Relaxed structures: KBa4Bi3O

In KBa4Bi3O, one Ba atom in 16 was replaced by Y or Eu. All runs used one cell of 36 atoms, in which the atoms and the lattice relaxed.

KBa4Bi3O (Fmmm), relaxed in PBEsol:
{"group": "Fmmm", "cell": {"a": 12.623, "b": 12.632, "c": 16.587}, "sites": [["Ba", "16m", 0, 0.1559, 0.3444], ["Ba", "16n", 0.1559, 0, 0.1556], ["Bi", "8f", 0.25, 0.25, 0.25], ["Bi", "8g", 0.1208, 0, 0.5], ["Bi", "8h", 0, 0.1207, 0], ["K", "8e", 0.25, 0.25, 0], ["O", "8i", 0, 0, 0.2501]]}

KBa4Bi3O (Fmmm), relaxed in HSE06:
{"group": "Fmmm", "cell": {"a": 12.796, "b": 12.799, "c": 16.849}, "sites": [["Ba", "16m", 0, 0.1541, 0.1557], ["Ba", "16n", 0.1541, 0, 0.3443], ["Bi", "8f", 0.25, 0.25, 0.25], ["Bi", "8g", 0.1196, 0, 0], ["Bi", "8h", 0, 0.1196, 0.5], ["K", "8e", 0.25, 0.25, 0], ["O", "8i", 0, 0, 0.25]]}

KBa4Bi3O (Fmmm), relaxed in CAM-B3LYP:
{"group": "Fmmm", "cell": {"a": 12.83, "b": 12.836, "c": 16.979}, "sites": [["Ba", "16m", 0, 0.154, 0.1551], ["Ba", "16n", 0.1541, 0, 0.3449], ["Bi", "8f", 0.25, 0.25, 0.25], ["Bi", "8g", 0.1195, 0, 0], ["Bi", "8h", 0, 0.1195, 0.5], ["K", "8e", 0.25, 0.25, 0], ["O", "8i", 0, 0, 0.25]]}

Y substituting for Ba in KBa4Bi3O (Fmmm), 1 in 16, relaxed in PBEsol:
36
Lattice="-4.4861 -4.4861 -8.1483 -4.4808 -4.4808 8.1419 -8.8679 8.8679 0" pbc="T T T"
K -4.479 -4.449 -8.072
K -8.883 -0.045 -8.072
Ba -5.9 -1.466 -5.615
Ba -11.984 1.318 -5.601
Bi -8.917 -0.043 -4.057
Bi -13.345 4.385 -4.057
O -8.93 -4.496 -4.03
Ba -11.982 -1.504 -2.575
Ba -14.806 1.32 -2.575
Ba -7.524 -3.09 -2.483
Ba -3.061 -1.35 -2.475
Ba -5.784 1.373 -2.475
Ba -10.291 3.011 -2.534
K -4.481 -4.482 -0.007
Bi -14.475 -1.173 -0.047
K -8.916 -0.047 -0.007
Bi -12.322 0.98 -0.047
Bi -3.269 1.165 0.01
Bi -7.793 3.35 -0.017
Bi -9.952 5.509 -0.017
Bi -7.818 -5.51 0.143
Bi -9.944 -3.384 0.143
Bi -5.711 -1.277 0.075
Y -7.667 -3.233 2.506
Ba -11.991 -1.489 2.522
Ba -3.129 -1.388 2.487
Ba -14.791 1.311 2.522
Ba -5.822 1.305 2.487
Ba -10.304 2.998 2.473
Bi -4.645 -4.419 3.941
O -8.754 -4.32 3.895
Bi -8.853 -0.211 3.941
O -13.364 -0.062 4.07
O -8.938 4.364 4.055
Ba -11.97 1.332 5.574
Ba -5.849 -1.415 5.656

Y substituting for Ba in KBa4Bi3O (Fmmm), 1 in 16, relaxed in HSE06:
36
Lattice="-4.5408 -4.5408 -8.2633 -4.5513 -4.5513 8.2743 -8.9946 8.9946 0" pbc="T T T"
K -4.531 -4.508 -8.19
K -9.005 -0.034 -8.19
Ba -5.986 -1.488 -5.721
Ba -12.164 1.328 -5.683
O -9.048 -4.55 -4.088
Bi -9.038 -0.039 -4.115
Bi -13.531 4.454 -4.115
Ba -12.161 -1.489 -2.595
Ba -14.981 1.331 -2.595
Ba -10.422 3.07 -2.567
Ba -7.642 -3.145 -2.504
Ba -3.106 -1.362 -2.505
Ba -5.859 1.391 -2.505
K -4.55 -4.535 0.019
Bi -14.669 -1.177 -0.034
K -9.033 -0.053 0.019
Bi -12.498 0.994 -0.027
Bi -3.319 1.178 -0.011
Bi -7.917 3.403 -0.012
Bi -10.089 5.575 -0.012
Bi -5.755 -1.257 0.057
Bi -7.935 -5.578 0.166
Bi -10.075 -3.438 0.166
Ba -3.193 -1.394 2.524
Ba -5.892 1.305 2.524
Ba -10.436 3.056 2.519
Y -7.816 -3.319 2.578
Ba -12.18 -1.492 2.575
Ba -14.984 1.312 2.575
Bi -4.722 -4.48 4.017
O -8.89 -4.392 3.96
Bi -8.977 -0.224 4.017
O -13.556 -0.064 4.146
O -9.065 4.427 4.121
Ba -5.918 -1.421 5.74
Ba -12.165 1.327 5.679

Eu substituting for Ba in KBa4Bi3O (Fmmm), 1 in 16, spin-polarized, relaxed in PBEsol:
36
Lattice="-4.455 -4.455 -8.2395 -4.4639 -4.4639 8.249 -8.8934 8.8934 0" pbc="T T T"
K -4.454 -4.441 -8.217
K -8.887 -0.007 -8.217
Ba -5.864 -1.417 -5.681
Ba -11.965 1.375 -5.669
Bi -4.458 -4.455 -4.114
O -8.897 -4.45 -4.094
Bi -8.902 -0.012 -4.114
Ba -11.96 -1.419 -2.563
Ba -3.043 -1.378 -2.575
Ba -14.759 1.38 -2.563
Ba -5.824 1.404 -2.575
Ba -10.29 3.05 -2.56
Ba -7.515 -3.069 -2.524
K -4.464 -4.442 0.047
Bi -14.441 -1.101 -0.009
Bi -5.548 -1.101 -0.001
K -8.889 -0.017 0.047
Bi -12.286 1.054 -0.006
Bi -3.376 1.07 -0.007
Bi -7.812 3.371 -0.007
Bi -9.969 5.528 -0.007
Bi -7.807 -5.513 0.08
Bi -9.96 -3.361 0.08
Ba -10.294 3.046 2.547
Eu -7.635 -3.188 2.595
Ba -11.968 -1.419 2.563
Ba -3.085 -1.397 2.563
Ba -14.76 1.372 2.563
Ba -5.844 1.361 2.563
O -8.847 -4.4 4.041
Bi -4.53 -4.424 4.069
Bi -8.871 -0.084 4.069
O -13.357 -0.017 4.131
O -8.915 4.425 4.122
Ba -5.846 -1.399 5.689
Ba -11.965 1.375 5.668

Eu substituting for Ba in KBa4Bi3O (Fmmm), 1 in 16, spin-polarized, relaxed in HSE06:
36
Lattice="-4.5131 -4.5131 -8.389 -4.5238 -4.5238 8.4005 -9.0261 9.0261 0" pbc="T T T"
K -4.513 -4.504 -8.373
K -9.017 0 -8.373
Ba -5.917 -1.404 -5.784
Ba -12.15 1.389 -5.774
O -9.022 -4.509 -4.174
Bi -4.516 -4.515 -4.195
Bi -9.028 -0.003 -4.195
Ba -7.633 -3.12 -2.587
Ba -12.145 -1.403 -2.608
Ba -3.109 -1.379 -2.624
Ba -14.942 1.395 -2.608
Ba -5.892 1.404 -2.624
Ba -10.421 3.118 -2.61
K -4.526 -4.502 0.049
Bi -14.631 -1.092 -0.004
Bi -5.603 -1.09 -0.004
K -9.015 -0.013 0.049
Bi -12.466 1.073 0
Bi -3.435 1.078 -0.004
Bi -7.942 3.433 -0.004
Bi -10.107 5.597 -0.004
Bi -7.933 -5.578 0.057
Bi -10.091 -3.42 0.057
Ba -12.152 -1.408 2.615
Ba -3.143 -1.399 2.613
Ba -14.947 1.387 2.615
Ba -5.912 1.37 2.613
Ba -10.426 3.113 2.603
Eu -7.732 -3.219 2.651
O -8.999 -4.486 4.15
Bi -4.571 -4.493 4.165
Bi -9.006 -0.058 4.165
O -13.545 -0.005 4.205
O -9.041 4.498 4.199
Ba -5.912 -1.399 5.786
Ba -12.154 1.385 5.779

Eu substituting for Ba in KBa4Bi3O (Fmmm), 1 in 16, spin-polarized, relaxed in CAM-B3LYP:
36
Lattice="-4.5203 -4.5203 -8.4488 -4.5369 -4.5369 8.4668 -9.0493 9.0493 0" pbc="T T T"
K -4.52 -4.511 -8.428
K -9.036 0.005 -8.428
Ba -5.933 -1.409 -5.839
Ba -12.177 1.397 -5.824
O -9.04 -4.516 -4.203
Bi -4.525 -4.524 -4.228
Bi -9.049 -0.001 -4.228
Ba -7.649 -3.125 -2.593
Ba -12.171 -1.402 -2.614
Ba -3.116 -1.384 -2.634
Ba -14.976 1.403 -2.614
Ba -5.908 1.409 -2.634
Ba -10.447 3.127 -2.619
Bi -14.664 -1.09 -0.001
Bi -5.609 -1.084 -0.012
Bi -12.496 1.078 0.005
Bi -3.439 1.086 -0.007
Bi -7.964 3.443 -0.003
Bi -10.131 5.61 -0.003
Bi -7.953 -5.588 0.063
K -4.541 -4.508 0.07
Bi -10.112 -3.428 0.063
K -9.032 -0.016 0.07
Ba -12.181 -1.409 2.629
Ba -3.153 -1.402 2.622
Ba -14.983 1.393 2.629
Ba -5.927 1.372 2.622
Ba -10.452 3.122 2.615
Eu -7.759 -3.235 2.672
O -9.026 -4.501 4.188
Bi -4.581 -4.505 4.198
Bi -9.029 -0.057 4.198
O -13.579 -0.006 4.24
O -9.063 4.511 4.232
Ba -5.93 -1.405 5.834
Ba -12.186 1.387 5.836
